Relaxed structures: ScGe2BiSe5

Biaxial strain was applied to ScGe2BiSe5 in the (0001) plane. Positive strain is tensile. Indices refer to the conventional cell of the ordered crystal (P3m1). The atoms and the rest of the lattice relaxed, so that the only stress is the imposed one.

ScGe2BiSe5 (P3m1), -1% biaxial strain in the (0001) plane, relaxed in rev-vdW-DF2 (VASP):
{"group": "P3m1", "cell": {"a": 3.866, "c": 17.293}, "sites": [["Bi", "1c", "2/3", "1/3", 0.8891], ["Ge", "1a", 0, 0, 0.3403], ["Ge", "1a", 0, 0, 0.6557], ["Sc", "1b", "1/3", "2/3", 0.1143], ["Se", "1a", 0, 0, 0.0182], ["Se", "1b", "1/3", "2/3", 0.4193], ["Se", "1b", "1/3", "2/3", 0.7883], ["Se", "1c", "2/3", "1/3", 0.1966], ["Se", "1c", "2/3", "1/3", 0.5783]]}

ScGe2BiSe5 (P3m1), +1% biaxial strain in the (0001) plane, relaxed in rev-vdW-DF2 (VASP):
{"group": "P3m1", "cell": {"a": 3.944, "c": 16.974}, "sites": [["Bi", "1c", "2/3", "1/3", 0.888], ["Ge", "1a", 0, 0, 0.3421], ["Ge", "1a", 0, 0, 0.6561], ["Sc", "1b", "1/3", "2/3", 0.1137], ["Se", "1a", 0, 0, 0.0167], ["Se", "1b", "1/3", "2/3", 0.4207], ["Se", "1b", "1/3", "2/3", 0.7884], ["Se", "1c", "2/3", "1/3", 0.1948], ["Se", "1c", "2/3", "1/3", 0.5795]]}

ScGe2BiSe5 (P3m1), +2% biaxial strain in the (0001) plane, relaxed in rev-vdW-DF2 (VASP):
{"group": "P3m1", "cell": {"a": 3.983, "c": 16.799}, "sites": [["Bi", "1c", "2/3", "1/3", 0.8876], ["Ge", "1a", 0, 0, 0.3429], ["Ge", "1a", 0, 0, 0.6563], ["Sc", "1b", "1/3", "2/3", 0.1135], ["Se", "1a", 0, 0, 0.0159], ["Se", "1b", "1/3", "2/3", 0.4214], ["Se", "1b", "1/3", "2/3", 0.7887], ["Se", "1c", "2/3", "1/3", 0.1939], ["Se", "1c", "2/3", "1/3", 0.5799]]}

ScGe2BiSe5 (P3m1), +2% biaxial strain in the (0001) plane, other dimensions held, relaxed in rev-vdW-DF2 (VASP):
{"group": "P3m1", "cell": {"a": 3.983, "c": 17.136}, "sites": [["Bi", "1c", "2/3", "1/3", 0.8894], ["Ge", "1a", 0, 0, 0.3419], ["Ge", "1a", 0, 0, 0.6576], ["Sc", "1b", "1/3", "2/3", 0.1118], ["Se", "1a", 0, 0, 0.0153], ["Se", "1b", "1/3", "2/3", 0.4191], ["Se", "1b", "1/3", "2/3", 0.7921], ["Se", "1c", "2/3", "1/3", 0.1906], ["Se", "1c", "2/3", "1/3", 0.5822]]}
